Relaxed structures: Ba4AsBr5

Films of Ba4AsBr5 with (100) faces were cut to different thicknesses. Each has the bulk's composition, and bare surfaces. Indices refer to the conventional cell of the ordered crystal (Immm). The in-plane lattice was held at the bulk's, and all atoms relaxed.

Ba4AsBr5 (Immm), relaxed in r2SCAN+rVV10:
{"group": "Immm", "cell": {"a": 4.889, "b": 8.772, "c": 18.463}, "sites": [["As", "2c", 0, 0, 0.5], ["Ba", "4g", 0, 0.2552, 0], ["Ba", "4i", 0, 0, 0.3183], ["Br", "2b", 0, 0.5, 0.5], ["Br", "8l", 0, 0.2489, 0.1737]]}

The (100) surface of Ba4AsBr5 (Immm), 4.9 Å film, relaxed in r2SCAN:
20
Lattice="18.5995 0 0 0 8.8756 0 0 0 15.4302" pbc="T T F"
Br 6.016 2.392 6.251
Br 12.584 2.392 6.251
Br 6.016 6.483 6.251
Br 12.584 6.483 6.251
Br 0 0 6.529
Ba 9.3 2.41 6.606
Ba 9.3 6.465 6.606
Ba 3.339 4.438 7.036
Ba 15.26 4.438 7.036
As 0 4.438 7.113
As 9.3 0 8.318
Ba 5.96 0 8.394
Ba 12.639 0 8.394
Ba 0 2.028 8.824
Ba 0 6.848 8.824
Br 9.3 4.438 8.901
Br 3.284 2.046 9.179
Br 15.315 2.046 9.179
Br 3.284 6.83 9.179
Br 15.315 6.83 9.179

The (100) surface of Ba4AsBr5 (Immm), 4.9 Å film, relaxed in PBEsol:
20
Lattice="18.2639 0 0 0 8.7474 0 0 0 15.4302" pbc="T T F"
Br 5.901 2.356 6.272
Br 12.363 2.356 6.272
Br 5.901 6.391 6.272
Br 12.363 6.391 6.272
Br 0 0 6.557
Ba 9.132 2.381 6.606
Ba 9.132 6.367 6.606
As 0 4.374 7.109
Ba 3.296 4.374 7.053
Ba 14.967 4.374 7.053
As 9.132 0 8.321
Ba 5.836 0 8.377
Ba 12.428 0 8.377
Ba 0 1.993 8.824
Ba 0 6.754 8.824
Br 9.132 4.374 8.873
Br 3.231 2.017 9.159
Br 15.033 2.017 9.159
Br 3.231 6.73 9.159
Br 15.033 6.73 9.159

The (100) surface of Ba4AsBr5 (Immm), 4.9 Å film, relaxed in r2SCAN+rVV10:
20
Lattice="18.4622 0 0 0 8.7726 0 0 0 15.4302" pbc="T T F"
Br 5.963 2.355 6.242
Br 12.5 2.355 6.242
Br 5.963 6.418 6.242
Br 12.5 6.418 6.242
Br 0 0 6.546
Ba 9.231 2.38 6.583
Ba 9.231 6.392 6.583
Ba 3.319 4.386 7.012
Ba 15.143 4.386 7.012
As 0 4.386 7.102
As 9.231 0 8.328
Ba 5.912 0 8.418
Ba 12.55 0 8.418
Ba 0 2.006 8.847
Ba 0 6.767 8.847
Br 9.231 4.386 8.885
Br 3.268 2.032 9.188
Br 15.194 2.032 9.188
Br 3.268 6.741 9.188
Br 15.194 6.741 9.188

The (100) surface of Ba4AsBr5 (Immm), 7.3 Å film, relaxed in r2SCAN:
30
Lattice="18.5995 0 0 0 8.8756 0 0 0 17.8598" pbc="T T F"
Br 6.186 2.176 6.357
Br 12.414 2.176 6.357
Br 6.186 6.7 6.357
Br 12.414 6.7 6.357
Ba 3.067 4.438 6.478
Ba 15.533 4.438 6.478
Br 0 0 6.593
As 0 4.438 6.608
Ba 9.3 2.174 6.677
Ba 9.3 6.701 6.677
Ba 5.721 0 8.93
As 9.3 0 8.93
Ba 12.879 0 8.93
Ba 0 2.155 8.93
Br 3.312 2.321 8.93
Br 15.287 2.321 8.93
Br 9.3 4.438 8.93
Br 3.312 6.555 8.93
Br 15.287 6.555 8.93
Ba 0 6.72 8.93
Ba 9.3 2.174 11.183
Ba 9.3 6.701 11.183
Br 0 0 11.267
As 0 4.438 11.251
Ba 3.067 4.438 11.382
Ba 15.533 4.438 11.382
Br 6.186 2.176 11.503
Br 12.414 2.176 11.503
Br 6.186 6.7 11.503
Br 12.414 6.7 11.503

The (100) surface of Ba4AsBr5 (Immm), 7.3 Å film, relaxed in PBEsol:
30
Lattice="18.2639 0 0 0 8.7474 0 0 0 17.8598" pbc="T T F"
Br 6.033 2.165 6.409
Br 12.231 2.165 6.409
Br 6.033 6.583 6.409
Br 12.231 6.583 6.409
Ba 3.097 4.374 6.548
Ba 15.166 4.374 6.548
Br 0 0 6.597
Ba 9.132 2.159 6.688
As 0 4.374 6.682
Ba 9.132 6.589 6.688
Ba 5.655 0 8.93
As 9.132 0 8.93
Ba 12.609 0 8.93
Ba 0 2.094 8.93
Br 3.249 2.283 8.93
Br 15.014 2.283 8.93
Br 9.132 4.374 8.93
Br 3.249 6.465 8.93
Br 15.014 6.465 8.93
Ba 0 6.654 8.93
Ba 9.132 2.159 11.172
As 0 4.374 11.178
Ba 9.132 6.589 11.172
Br 0 0 11.262
Ba 3.097 4.374 11.312
Ba 15.166 4.374 11.312
Br 6.033 2.165 11.45
Br 12.231 2.165 11.45
Br 6.033 6.583 11.45
Br 12.231 6.583 11.45

The (100) surface of Ba4AsBr5 (Immm), 7.3 Å film, relaxed in r2SCAN+rVV10:
30
Lattice="18.4622 0 0 0 8.7726 0 0 0 17.8598" pbc="T T F"
Br 6.108 2.187 6.379
Br 12.354 2.187 6.379
Br 6.108 6.585 6.379
Br 12.354 6.585 6.379
Ba 3.1 4.386 6.483
Ba 15.362 4.386 6.483
Br 0 0 6.584
As 0 4.386 6.589
Ba 9.231 2.159 6.664
Ba 9.231 6.613 6.664
Ba 5.691 0 8.93
As 9.231 0 8.93
Ba 12.771 0 8.93
Ba 0 2.133 8.93
Br 3.278 2.28 8.93
Br 15.184 2.28 8.93
Br 9.231 4.386 8.93
Br 3.278 6.493 8.93
Br 15.184 6.493 8.93
Ba 0 6.64 8.93
Ba 9.231 2.159 11.196
Ba 9.231 6.613 11.196
Br 0 0 11.276
As 0 4.386 11.271
Ba 3.1 4.386 11.376
Ba 15.362 4.386 11.376
Br 6.108 2.187 11.481
Br 12.354 2.187 11.481
Br 6.108 6.585 11.481
Br 12.354 6.585 11.481

The (100) surface of Ba4AsBr5 (Immm), 9.7 Å film, relaxed in r2SCAN:
40
Lattice="18.5995 0 0 0 8.8756 0 0 0 20.2895" pbc="T T F"
Br 6.131 2.263 6.269
Br 12.469 2.263 6.269
Br 6.131 6.613 6.269
Br 12.469 6.613 6.269
Ba 3.124 4.438 6.494
Ba 15.475 4.438 6.494
As 0 4.438 6.64
Br 0 0 6.69
Ba 9.3 2.242 6.701
Ba 9.3 6.633 6.701
Ba 5.794 0 8.694
As 9.3 0 8.737
Ba 12.805 0 8.694
Ba 0 2.253 8.832
Ba 0 6.622 8.832
Br 9.3 4.438 8.914
Br 3.259 2.337 8.955
Br 15.34 2.337 8.955
Br 3.259 6.539 8.955
Br 15.34 6.539 8.955
Br 6.041 2.101 11.334
Br 12.559 2.101 11.334
Br 6.041 6.775 11.334
Br 12.559 6.775 11.334
Br 0 0 11.375
Ba 9.3 2.185 11.458
Ba 9.3 6.691 11.458
As 0 4.438 11.552
Ba 3.506 4.438 11.595
Ba 15.094 4.438 11.595
As 9.3 0 13.65
Ba 0 2.195 13.589
Br 9.3 4.438 13.6
Ba 0 6.68 13.589
Ba 6.175 0 13.795
Ba 12.424 0 13.795
Br 3.169 2.175 14.02
Br 15.43 2.175 14.02
Br 3.169 6.7 14.02
Br 15.43 6.7 14.02

The (100) surface of Ba4AsBr5 (Immm), 9.7 Å film, relaxed in PBEsol:
40
Lattice="18.2639 0 0 0 8.7474 0 0 0 20.2895" pbc="T T F"
Br 6.006 2.226 6.325
Br 12.258 2.226 6.325
Br 6.006 6.521 6.325
Br 12.258 6.521 6.325
Ba 3.103 4.374 6.558
Ba 15.161 4.374 6.558
Br 0 0 6.719
Ba 9.132 2.212 6.732
As 0 4.374 6.7
Ba 9.132 6.535 6.732
Ba 5.686 0 8.715
Ba 12.577 0 8.715
As 9.132 0 8.765
Ba 0 2.205 8.853
Br 9.132 4.374 8.914
Ba 0 6.543 8.853
Br 3.211 2.316 8.974
Br 15.052 2.316 8.974
Br 3.211 6.431 8.974
Br 15.052 6.431 8.974
Br 5.921 2.058 11.315
Br 12.343 2.058 11.315
Br 5.921 6.69 11.315
Br 12.343 6.69 11.315
Br 0 0 11.375
Ba 9.132 2.169 11.436
Ba 9.132 6.578 11.436
As 0 4.374 11.525
Ba 3.446 4.374 11.575
Ba 14.818 4.374 11.575
As 9.132 0 13.59
Ba 0 2.162 13.557
Br 9.132 4.374 13.571
Ba 0 6.586 13.557
Ba 6.029 0 13.731
Ba 12.235 0 13.731
Br 3.126 2.148 13.964
Br 15.138 2.148 13.964
Br 3.126 6.6 13.964
Br 15.138 6.6 13.964

The (100) surface of Ba4AsBr5 (Immm), 9.7 Å film, relaxed in r2SCAN+rVV10:
40
Lattice="18.4622 0 0 0 8.7726 0 0 0 20.2895" pbc="T T F"
Br 6.068 2.258 6.295
Br 12.394 2.258 6.295
Br 6.068 6.514 6.295
Br 12.394 6.514 6.295
Ba 3.126 4.386 6.506
Ba 15.336 4.386 6.506
As 0 4.386 6.649
Br 0 0 6.667
Ba 9.231 2.224 6.7
Ba 9.231 6.548 6.7
Ba 5.747 0 8.714
As 9.231 0 8.745
Ba 12.715 0 8.714
Ba 0 2.215 8.834
Ba 0 6.557 8.834
Br 9.231 4.386 8.924
Br 3.234 2.289 8.967
Br 15.228 2.289 8.967
Br 3.234 6.483 8.967
Br 15.228 6.483 8.967
Br 5.997 2.097 11.323
Br 12.465 2.097 11.323
Br 5.997 6.676 11.323
Br 12.465 6.676 11.323
Br 0 0 11.366
Ba 9.231 2.171 11.455
As 0 4.386 11.544
Ba 9.231 6.601 11.455
Ba 3.484 4.386 11.576
Ba 14.978 4.386 11.576
As 9.231 0 13.641
Ba 0 2.162 13.589
Br 9.231 4.386 13.623
Ba 0 6.611 13.589
Ba 6.105 0 13.783
Ba 12.357 0 13.783
Br 3.163 2.128 13.994
Br 15.299 2.128 13.994
Br 3.163 6.645 13.994
Br 15.299 6.645 13.994
